Relaxed structures: Mg2HfIn

In Mg2HfIn, one Hf atom in 8 was replaced by Zr, Nb or W. All runs used one cell of 32 atoms, in which the atoms and the lattice relaxed.

Mg2HfIn (P4/mmm), relaxed in BEEF-vdW (VASP):
{"group": "P4/mmm", "cell": {"a": 4.36, "c": 4.528}, "sites": [["Hf", "1a", 0, 0, 0], ["In", "1c", 0.5, 0.5, 0], ["Mg", "2e", 0, 0.5, 0.5]]}

Mg2HfIn (P4/mmm), relaxed in HSE12s (our DFT code):
{"group": "P4/mmm", "cell": {"a": 4.326, "c": 4.536}, "sites": [["Hf", "1a", 0, 0, 0], ["In", "1c", 0.5, 0.5, 0], ["Mg", "2e", 0, 0.5, 0.5]]}

Zr substituting for Hf in Mg2HfIn (P4/mmm), 1 in 8, relaxed in r2SCAN (our DFT code):
{"group": "I4/mmm", "cell": {"a": 12.232, "c": 9.016}, "sites": [["Hf", "2b", 0, 0, 0.5], ["Hf", "4c", 0, 0.5, 0], ["Hf", "8h", 0.2499, 0.2499, 0], ["In", "8i", 0, 0.2509, 0], ["In", "8j", 0, 0.2501, 0.5], ["Mg", "16k", 0.125, 0.375, 0.25], ["Mg", "16m", 0.1251, 0.1251, 0.2503], ["Zr", "2a", 0, 0, 0]]}

Zr substituting for Hf in Mg2HfIn (P4/mmm), 1 in 8, relaxed in PBEsol (our DFT code):
{"group": "I4/mmm", "cell": {"a": 12.144, "c": 8.977}, "sites": [["Hf", "2b", 0, 0, 0.5], ["Hf", "4c", 0, 0.5, 0], ["Hf", "8h", 0.2499, 0.2499, 0], ["In", "8i", 0, 0.2508, 0], ["In", "8j", 0, 0.2501, 0.5], ["Mg", "16k", 0.125, 0.375, 0.25], ["Mg", "16m", 0.1251, 0.1251, 0.2502], ["Zr", "2a", 0, 0, 0]]}

Zr substituting for Hf in Mg2HfIn (P4/mmm), 1 in 8, relaxed in BEEF-vdW (VASP):
{"group": "I4/mmm", "cell": {"a": 12.339, "c": 9.058}, "sites": [["Hf", "2b", 0, 0, 0.5], ["Hf", "4c", 0, 0.5, 0], ["Hf", "8h", 0.2499, 0.2499, 0], ["In", "8i", 0, 0.2508, 0], ["In", "8j", 0, 0.2501, 0.5], ["Mg", "16k", 0.125, 0.375, 0.25], ["Mg", "16m", 0.1251, 0.1251, 0.2502], ["Zr", "2a", 0, 0, 0]]}

Zr substituting for Hf in Mg2HfIn (P4/mmm), 1 in 8, relaxed in HSE06 (our DFT code):
{"group": "I4/mmm", "cell": {"a": 12.228, "c": 9.065}, "sites": [["Hf", "2b", 0, 0, 0.5], ["Hf", "4c", 0, 0.5, 0], ["Hf", "8h", 0.2499, 0.2499, 0.5], ["In", "8i", 0, 0.2507, 0], ["In", "8j", 0, 0.2501, 0.5], ["Mg", "16k", 0.125, 0.375, 0.25], ["Mg", "16m", 0.125, 0.125, 0.2498], ["Zr", "2a", 0, 0, 0]]}

Zr substituting for Hf in Mg2HfIn (P4/mmm), 1 in 8, relaxed in HSE12s (our DFT code):
{"group": "I4/mmm", "cell": {"a": 12.24, "c": 9.075}, "sites": [["Hf", "2b", 0, 0, 0.5], ["Hf", "4c", 0, 0.5, 0], ["Hf", "8h", 0.25, 0.25, 0.5], ["In", "8i", 0, 0.2506, 0], ["In", "8j", 0, 0.2501, 0.5], ["Mg", "16k", 0.125, 0.375, 0.25], ["Mg", "16m", 0.1249, 0.1249, 0.2498], ["Zr", "2a", 0, 0, 0]]}

Nb substituting for Hf in Mg2HfIn (P4/mmm), 1 in 8, relaxed in r2SCAN (our DFT code):
{"group": "I4/mmm", "cell": {"a": 12.197, "c": 8.964}, "sites": [["Hf", "2b", 0, 0, 0.5], ["Hf", "4c", 0, 0.5, 0], ["Hf", "8h", 0.2481, 0.2481, 0.5], ["In", "8i", 0, 0.2492, 0], ["In", "8j", 0, 0.2494, 0.5], ["Mg", "16k", 0.1253, 0.3747, 0.25], ["Mg", "16m", 0.1234, 0.1234, 0.2447], ["Nb", "2a", 0, 0, 0]]}

Nb substituting for Hf in Mg2HfIn (P4/mmm), 1 in 8, relaxed in PBEsol (our DFT code):
{"group": "I4/mmm", "cell": {"a": 12.108, "c": 8.929}, "sites": [["Hf", "2b", 0, 0, 0.5], ["Hf", "4c", 0, 0.5, 0], ["Hf", "8h", 0.2484, 0.2484, 0.5], ["In", "8i", 0, 0.2489, 0], ["In", "8j", 0, 0.2494, 0.5], ["Mg", "16k", 0.1253, 0.3747, 0.25], ["Mg", "16m", 0.1235, 0.1235, 0.2453], ["Nb", "2a", 0, 0, 0]]}

Nb substituting for Hf in Mg2HfIn (P4/mmm), 1 in 8, relaxed in BEEF-vdW (VASP):
{"group": "I4/mmm", "cell": {"a": 12.304, "c": 9.01}, "sites": [["Hf", "2b", 0, 0, 0.5], ["Hf", "4c", 0, 0.5, 0], ["Hf", "8h", 0.2484, 0.2484, 0.5], ["In", "8i", 0, 0.249, 0], ["In", "8j", 0, 0.2495, 0.5], ["Mg", "16k", 0.1253, 0.3747, 0.25], ["Mg", "16m", 0.1235, 0.1235, 0.2454], ["Nb", "2a", 0, 0, 0]]}

Nb substituting for Hf in Mg2HfIn (P4/mmm), 1 in 8, relaxed in HSE06 (our DFT code):
{"group": "I4/mmm", "cell": {"a": 12.193, "c": 9.01}, "sites": [["Hf", "2b", 0, 0, 0.5], ["Hf", "4c", 0, 0.5, 0], ["Hf", "8h", 0.2477, 0.2477, 0.5], ["In", "8i", 0, 0.2491, 0], ["In", "8j", 0, 0.2494, 0.5], ["Mg", "16k", 0.1253, 0.3747, 0.25], ["Mg", "16m", 0.1231, 0.1231, 0.2437], ["Nb", "2a", 0, 0, 0]]}

Nb substituting for Hf in Mg2HfIn (P4/mmm), 1 in 8, relaxed in HSE12s (our DFT code):
{"group": "I4/mmm", "cell": {"a": 12.204, "c": 9.02}, "sites": [["Hf", "2b", 0, 0, 0.5], ["Hf", "4c", 0, 0.5, 0], ["Hf", "8h", 0.2477, 0.2477, 0.5], ["In", "8i", 0, 0.249, 0], ["In", "8j", 0, 0.2494, 0.5], ["Mg", "16k", 0.1253, 0.3747, 0.25], ["Mg", "16m", 0.123, 0.123, 0.2436], ["Nb", "2a", 0, 0, 0]]}

W substituting for Hf in Mg2HfIn (P4/mmm), 1 in 8, relaxed in r2SCAN (our DFT code):
{"group": "I4/mmm", "cell": {"a": 12.173, "c": 8.924}, "sites": [["Hf", "2b", 0, 0, 0.5], ["Hf", "4c", 0, 0.5, 0], ["Hf", "8h", 0.2471, 0.2471, 0.5], ["In", "8i", 0, 0.248, 0], ["In", "8j", 0, 0.2489, 0.5], ["Mg", "16k", 0.1254, 0.3746, 0.25], ["Mg", "16m", 0.1224, 0.1224, 0.2414], ["W", "2a", 0, 0, 0]]}

W substituting for Hf in Mg2HfIn (P4/mmm), 1 in 8, relaxed in PBEsol (our DFT code):
{"group": "I4/mmm", "cell": {"a": 12.086, "c": 8.892}, "sites": [["Hf", "2b", 0, 0, 0.5], ["Hf", "4c", 0, 0.5, 0], ["Hf", "8h", 0.2473, 0.2473, 0.5], ["In", "8i", 0, 0.2477, 0], ["In", "8j", 0, 0.2489, 0.5], ["Mg", "16k", 0.1254, 0.3746, 0.25], ["Mg", "16m", 0.1226, 0.1226, 0.2421], ["W", "2a", 0, 0, 0]]}

W substituting for Hf in Mg2HfIn (P4/mmm), 1 in 8, relaxed in BEEF-vdW (VASP):
{"group": "I4/mmm", "cell": {"a": 12.282, "c": 8.973}, "sites": [["Hf", "2b", 0, 0, 0.5], ["Hf", "4c", 0, 0.5, 0], ["Hf", "8h", 0.2473, 0.2473, 0.5], ["In", "8i", 0, 0.248, 0], ["In", "8j", 0, 0.249, 0.5], ["Mg", "16k", 0.1254, 0.3746, 0.25], ["Mg", "16m", 0.1226, 0.1226, 0.2423], ["W", "2a", 0, 0, 0]]}

W substituting for Hf in Mg2HfIn (P4/mmm), 1 in 8, relaxed in HSE06 (our DFT code):
{"group": "I4/mmm", "cell": {"a": 12.17, "c": 8.964}, "sites": [["Hf", "2b", 0, 0, 0.5], ["Hf", "4c", 0, 0.5, 0], ["Hf", "8h", 0.2469, 0.2469, 0.5], ["In", "8i", 0, 0.2478, 0], ["In", "8j", 0, 0.2489, 0.5], ["Mg", "16k", 0.1253, 0.3747, 0.25], ["Mg", "16m", 0.1223, 0.1223, 0.2408], ["W", "2a", 0, 0, 0]]}

W substituting for Hf in Mg2HfIn (P4/mmm), 1 in 8, relaxed in HSE12s (our DFT code):
{"group": "I4/mmm", "cell": {"a": 12.18, "c": 8.975}, "sites": [["Hf", "2b", 0, 0, 0.5], ["Hf", "4c", 0, 0.5, 0], ["Hf", "8h", 0.2469, 0.2469, 0.5], ["In", "8i", 0, 0.2477, 0], ["In", "8j", 0, 0.2489, 0.5], ["Mg", "16k", 0.1253, 0.3746, 0.25], ["Mg", "16m", 0.1222, 0.1222, 0.2407], ["W", "2a", 0, 0, 0]]}
